Relaxed structures: C6H6INO

Hydrostatic pressure was applied to C6H6INO. The atoms and the lattice relaxed at each pressure.

C6H6INO (P21), relaxed in HSE06+D3 (VASP):
{"group": "P2_1", "cell": {"a": 4.205, "b": 8.991, "c": 9.301, "beta": 91.31}, "sites": [["C", "2a", 0.0045, 0.6278, 0.3292], ["C", "2a", 0.0565, 0.2647, 0.8903], ["C", "2a", 0.1153, 0.1379, 0.8101], ["C", "2a", 0.172, 0.2801, 0.0438], ["C", "2a", 0.177, 0.7465, 0.3851], ["C", "2a", 0.2232, 0.8699, 0.2987], ["H", "2a", 0.037, 0.7935, 0.889], ["H", "2a", 0.0373, 0.029, 0.6075], ["H", "2a", 0.2433, 0.0712, 0.1046], ["H", "2a", 0.256, 0.0486, 0.8565], ["H", "2a", 0.3102, 0.3829, 0.0529], ["H", "2a", 0.3572, 0.9648, 0.3387], ["I", "2a", 0.3642, 0.7385, 0.5939], ["N", "2a", 0.1101, 0.879, 0.1643], ["O", "2a", 0.3669, 0.1631, 0.0931]]}

C6H6INO (P21), at 0.5 GPa, relaxed in HSE06+D3 (VASP):
{"group": "P2_1", "cell": {"a": 4.06, "b": 8.972, "c": 9.221, "beta": 90.25}, "sites": [["C", "2a", 0.0117, 0.6243, 0.326], ["C", "2a", 0.0594, 0.2655, 0.8919], ["C", "2a", 0.1105, 0.1356, 0.8137], ["C", "2a", 0.1776, 0.7452, 0.3844], ["C", "2a", 0.1792, 0.2823, 0.0453], ["C", "2a", 0.2167, 0.8715, 0.2997], ["H", "2a", 0.0235, 0.0231, 0.6123], ["H", "2a", 0.036, 0.7994, 0.8854], ["H", "2a", 0.2417, 0.0724, 0.1071], ["H", "2a", 0.2475, 0.0449, 0.8618], ["H", "2a", 0.3277, 0.3837, 0.0515], ["H", "2a", 0.346, 0.968, 0.3416], ["I", "2a", 0.3635, 0.7367, 0.5943], ["N", "2a", 0.1024, 0.8815, 0.1648], ["O", "2a", 0.3735, 0.1636, 0.0957]]}

C6H6INO (P21), at 0.5 GPa, relaxed in rVV10 (our DFT code):
{"group": "P2_1", "cell": {"a": 3.974, "b": 8.993, "c": 9.166, "beta": 91.11}, "sites": [["C", "2a", 0.0061, 0.8784, 0.6715], ["C", "2a", 0.0685, 0.2339, 0.1098], ["C", "2a", 0.117, 0.3661, 0.1877], ["C", "2a", 0.1701, 0.7563, 0.6119], ["C", "2a", 0.1897, 0.2147, 0.9557], ["C", "2a", 0.2082, 0.6279, 0.6956], ["H", "2a", 0.0272, 0.4813, 0.3896], ["H", "2a", 0.0315, 0.6948, 0.1164], ["H", "2a", 0.2416, 0.4265, 0.8909], ["H", "2a", 0.2529, 0.4578, 0.1385], ["H", "2a", 0.3371, 0.5309, 0.6526], ["H", "2a", 0.3485, 0.1145, 0.9516], ["I", "2a", 0.3598, 0.7669, 0.3975], ["N", "2a", 0.0934, 0.6163, 0.8323], ["O", "2a", 0.3854, 0.336, 0.9034]]}

C6H6INO (P21), at 0.5 GPa, relaxed in r2SCAN+D3(BJ) (our DFT code):
{"group": "P2_1", "cell": {"a": 4.011, "b": 8.978, "c": 9.113, "beta": 91.21}, "sites": [["C", "2a", 0.0116, 0.8761, 0.6728], ["C", "2a", 0.0653, 0.235, 0.1074], ["C", "2a", 0.1134, 0.3654, 0.1871], ["C", "2a", 0.1777, 0.7543, 0.6162], ["C", "2a", 0.1892, 0.2174, 0.954], ["C", "2a", 0.2158, 0.6277, 0.702], ["H", "2a", 0.0218, 0.4771, 0.3905], ["H", "2a", 0.0273, 0.6978, 0.1188], ["H", "2a", 0.2421, 0.4276, 0.8942], ["H", "2a", 0.2505, 0.4567, 0.14], ["H", "2a", 0.3445, 0.1174, 0.9505], ["H", "2a", 0.3463, 0.531, 0.6616], ["I", "2a", 0.3669, 0.763, 0.404], ["N", "2a", 0.098, 0.6182, 0.8375], ["O", "2a", 0.3817, 0.3378, 0.9046]]}

C6H6INO (P21), at 1 GPa, relaxed in HSE06+D3 (VASP):
{"group": "P2_1", "cell": {"a": 3.985, "b": 8.928, "c": 9.14, "beta": 90.44}, "sites": [["C", "2a", 0.0144, 0.8777, 0.6727], ["C", "2a", 0.0645, 0.2341, 0.1094], ["C", "2a", 0.11, 0.3661, 0.1871], ["C", "2a", 0.1754, 0.7549, 0.613], ["C", "2a", 0.1863, 0.2167, 0.9555], ["C", "2a", 0.209, 0.6268, 0.697], ["H", "2a", 0.0157, 0.4805, 0.3885], ["H", "2a", 0.0324, 0.6972, 0.1152], ["H", "2a", 0.2399, 0.4276, 0.8918], ["H", "2a", 0.2444, 0.4581, 0.1381], ["H", "2a", 0.3352, 0.529, 0.6542], ["H", "2a", 0.3415, 0.1159, 0.9508], ["I", "2a", 0.3625, 0.7639, 0.402], ["N", "2a", 0.0939, 0.6166, 0.8328], ["O", "2a", 0.3787, 0.3372, 0.9046]]}

C6H6INO (P21), at 1 GPa, relaxed in rVV10 (our DFT code):
{"group": "P2_1", "cell": {"a": 3.916, "b": 8.951, "c": 9.102, "beta": 91.85}, "sites": [["C", "2a", 0.0127, 0.8804, 0.6712], ["C", "2a", 0.072, 0.2336, 0.111], ["C", "2a", 0.1135, 0.3677, 0.1881], ["C", "2a", 0.171, 0.7565, 0.6105], ["C", "2a", 0.1967, 0.2138, 0.9569], ["C", "2a", 0.2023, 0.6263, 0.6934], ["H", "2a", 0.0142, 0.4849, 0.3894], ["H", "2a", 0.0263, 0.6915, 0.1169], ["H", "2a", 0.2403, 0.4265, 0.8904], ["H", "2a", 0.2465, 0.4606, 0.1383], ["H", "2a", 0.3274, 0.528, 0.6496], ["H", "2a", 0.3617, 0.1143, 0.955], ["I", "2a", 0.3604, 0.7669, 0.3954], ["N", "2a", 0.0861, 0.6145, 0.8304], ["O", "2a", 0.3902, 0.3368, 0.9045]]}

C6H6INO (P21), at 1 GPa, relaxed in r2SCAN+D3(BJ) (our DFT code):
{"group": "P2_1", "cell": {"a": 3.938, "b": 8.936, "c": 9.048, "beta": 91.84}, "sites": [["C", "2a", 0.015, 0.8783, 0.6721], ["C", "2a", 0.0706, 0.2345, 0.1088], ["C", "2a", 0.1121, 0.3671, 0.1875], ["C", "2a", 0.1752, 0.7545, 0.6138], ["C", "2a", 0.1965, 0.2164, 0.9551], ["C", "2a", 0.2065, 0.6259, 0.6986], ["H", "2a", 0.0122, 0.481, 0.3903], ["H", "2a", 0.0235, 0.6943, 0.1189], ["H", "2a", 0.2395, 0.4275, 0.8928], ["H", "2a", 0.2459, 0.4597, 0.1393], ["H", "2a", 0.3325, 0.5277, 0.6568], ["H", "2a", 0.3588, 0.1172, 0.953], ["I", "2a", 0.3646, 0.7636, 0.4007], ["N", "2a", 0.0881, 0.616, 0.8347], ["O", "2a", 0.3864, 0.3386, 0.9048]]}
